Orthorhombic Fe5CoNi4 from first principles

The starting structure is that of NiFe (P4/mmm), with 1/5 of the Ni replaced by Co in one ordered arrangement.

How was it computed?
PBEsol: plane-wave DFT (Quantum ESPRESSO), gave the structure
SevenNet-l3i5: machine-learned potential, relaxed for itself
r2SCAN: meta-GGA DFT (VASP), at the PBEsol geometry

Computing times, on virtual CPUs of a shared Intel Xeon server
Method | k-points | One run
PBEsol (Quantum ESPRESSO) | 9×9×9 | 9.2 min on 16 CPUs
r2SCAN (VASP) | 9×9×9 | not given
mBEEF (VASP) | 9×9×9 | not given
SevenNet-l3i5 | n/a | 1.1 s on 1 CPU
PBEsol+DMFT (w2dynamics) | 10×10×10 | not given
One run is the wall time to compute the 10-atom cell from scratch, at fixed geometry with those k-points, plus any analysis of its bands, orbitals and charges, which differs between methods. DMFT's k-points and times are for primitive cells, which can have fewer atoms, and one run covers its bands and all the iterations of its loop.

The density of states is a broadened average over interpolated bands, and can be 20% or more from the value at the Fermi level itself. Bulk Fe5CoNi4 was computed with parallel spins. At its relaxed geometry under PBEsol, one antiparallel start ends about 65 meV per magnetic atom higher, and no other order was tried.

Where are the atoms?
{"space_group": "Cmmm (No. 65)", "abc_angstrom": [3.521, 17.583, 3.486], "angles": [90, 90, 90], "sites": [["Fe", "4i", 0, 0.0998, 0], ["Fe", "2b", 0, 0.5, 0], ["Fe", "4i", 0, 0.3001, 0], ["Co", "2d", 0, 0, 0.5], ["Ni", "4j", 0, 0.3989, 0.5], ["Ni", "4j", 0, 0.2003, 0.5]]}

What is known of its stability?
At 0 K, SevenNet-l3i5 finds no imaginary vibration in a supercell of 40 atoms.

What does the calculation predict?
Property | PBEsol | SevenNet-l3i5 | r2SCAN
Formation energy (eV/atom) | −0.038 | −0.085 | n/a
Spin moment per atom (μB) | 1.69 | n/a | 1.81
Volume per atom (Å³) | 10.79 | 11.27 | n/a
Bulk modulus (GPa) | n/a | 207 | n/a
Density of states at E_F (states/eV per atom) | 0.78 | n/a | 0.70

It has no band gap in PBEsol, and the states at the Fermi level are mainly Fe d and Ni d. The force field EAM disagrees on the bulk modulus, giving 139 GPa. Dynamical mean-field theory (PBEsol+DMFT in w2dynamics; U = 7.3 eV and J = 0.88 eV on Co d; U = 6.6 eV and J = 0.82 eV on Fe d; U = 8.5 eV and J = 0.93 eV on Ni d) describes the paramagnet at 600 K. Such results depend on U and J. The paramagnet is a bad metal, in which d electrons of Fe scatter too strongly to form quasiparticles, so it has no mass enhancement. It has unscreened d moments of up to 2.1 μB.